Relaxed structures: NiPt

The outermost plane of Pt on both faces of a (110) film of NiPt was replaced by Al, Cu or Au. The film has 8 atoms in its cell. They relaxed, at the in-plane lattice that an earlier step gave it.

A (110) film of NiPt, about 8 Å thick ({100} on the underlying cubic axes), spin-polarized, relaxed in PBEsol (VASP):
8
Lattice="3.5748 0 0 0 3.7877 0 0 0 18.6815" pbc="T T F"
Pt 1.787 0 6.53
Ni 0 1.894 6.599
Ni 0 0 8.379
Pt 1.787 1.894 8.405
Pt 1.787 0 10.277
Ni 0 1.894 10.302
Ni 0 0 12.082
Pt 1.787 1.894 12.152

A (110) film of NiPt, about 8 Å thick ({100} on the underlying cubic axes), with Al for the outermost Pt, relaxed in PBEsol (VASP):
8
Lattice="3.5748 0 0 0 3.7877 0 0 0 18.6223" pbc="T T F"
Al 1.787 0 6.617
Ni 0 1.894 6.596
Pt 1.787 1.894 8.328
Ni 0 0 8.364
Pt 1.787 0 10.294
Ni 0 1.894 10.259
Ni 0 0 12.027
Al 1.787 1.894 12.006

A (110) film of NiPt, about 8 Å thick ({100} on the underlying cubic axes), with Cu for the outermost Pt, spin-polarized, relaxed in PBEsol (VASP):
8
Lattice="3.5748 0 0 0 3.7877 0 0 0 18.6223" pbc="T T F"
Cu 1.787 0 6.617
Ni 0 1.894 6.685
Ni 0 0 8.361
Pt 1.787 1.894 8.353
Pt 1.787 0 10.27
Ni 0 1.894 10.261
Ni 0 0 11.938
Cu 1.787 1.894 12.006

A (110) film of NiPt, about 8 Å thick ({100} on the underlying cubic axes), with Au for the outermost Pt, spin-polarized, relaxed in PBEsol (VASP):
8
Lattice="3.5748 0 0 0 3.7877 0 0 0 18.6223" pbc="T T F"
Au 1.787 0 6.345
Ni 0 1.894 6.614
Ni 0 0 8.354
Pt 1.787 1.894 8.37
Pt 1.787 0 10.253
Ni 0 1.894 10.268
Ni 0 0 12.008
Au 1.787 1.894 12.277
